Relaxed structures: Li2NbTaO6

The Nb and Ta atoms of Li2NbTaO6 were arranged in different patterns on the sites that they share. All patterns used one cell of 20 atoms with 4 of these sites, and the atoms and the lattice relaxed.

Li2NbTaO6 (R-3), R-3 order with 100% unlike pairs, relaxed in PBE (VASP):
{"group": "R-3", "cell": {"a": 5.249, "c": 28.893}, "sites": [["Li", "6c", 0, 0, 0.1784], ["Li", "6c", 0, 0, 0.3204], ["Nb", "6c", 0, 0, 0.0731], ["O", "18f", 0.015, 0.6357, 0.2886], ["O", "18f", 0.0158, 0.6367, 0.7886], ["Ta", "6c", 0, 0, 0.4267]]}

Li2NbTaO6 (R-3), R-3 order with 0% unlike pairs, relaxed in PBE (VASP):
{"group": "R-3", "cell": {"a": 5.25, "c": 28.9}, "sites": [["Li", "6c", 0, 0, 0.0703], ["Li", "6c", 0, 0, 0.4285], ["Nb", "6c", 0, 0, 0.322], ["O", "18f", 0.0149, 0.6364, 0.0385], ["O", "18f", 0.0155, 0.6361, 0.5386], ["Ta", "6c", 0, 0, 0.1756]]}
